Computed properties of GaAl4As5 (R3m)

The starting structure is that of AlAs (F-43m), with 1/5 of the Al replaced by Ga in one ordered arrangement.

Structure relaxed by PBEsol in the program VASP. Relaxed separately: the machine-learned potential PET-OMat-S.

Computing times, on virtual CPUs of a shared server
Method | k-points | One run
PBEsol (VASP) | 8×8×8 | 2.3 min on 4 CPUs
PET-OMat-S | n/a | under 1 s on 1 CPU
One run is the wall time to compute the 10-atom cell from scratch, at fixed geometry with those k-points, plus any analysis of its bands, orbitals and charges, which differs between methods.

{"space_group": "R3m (No. 160, hexagonal axes)", "abc_angstrom": [4.015, 4.015, 49.162], "angles": [90, 90, 120], "sites": [["Al", "3a", 0, 0, 0.3999], ["Al", "3a", 0, 0, 0.8], ["Al", "3a", 0, 0, 0.2], ["Al", "3a", 0, 0, 0.6002], ["Ga", "3a", 0, 0, 0.9999], ["As", "3a", 0, 0, 0.3499], ["As", "3a", 0, 0, 0.7499], ["As", "3a", 0, 0, 0.15], ["As", "3a", 0, 0, 0.5501], ["As", "3a", 0, 0, 0.95]]}

Al has 4 As at 2.46 Å; Ga has 4 As at 2.45 to 2.46 Å.

Band gap (eV): PBEsol gives 1.22
Formation energy (eV/atom): PBEsol gives −0.410, PET-OMat-S gives −0.451
Volume per atom (Å³): PBEsol gives 22.88, PET-OMat-S gives 23.60
Bulk modulus (GPa): PET-OMat-S gives 65
Harmonic-mean electron mass (m_e): PBEsol gives 0.095
Harmonic-mean hole mass (m_e): PBEsol gives 0.19

In PBEsol the gap is direct; the valence edge is mainly As p; the conduction edge is mainly Ga s and As s.

The measured band gap is 2.133 eV at 2 K (Purón et al., 1999; on samples of about this composition whose sites are disordered), while PBEsol gives 1.22 eV.

At 0 K, PET-OMat-S finds no imaginary vibration in a supercell of 40 atoms.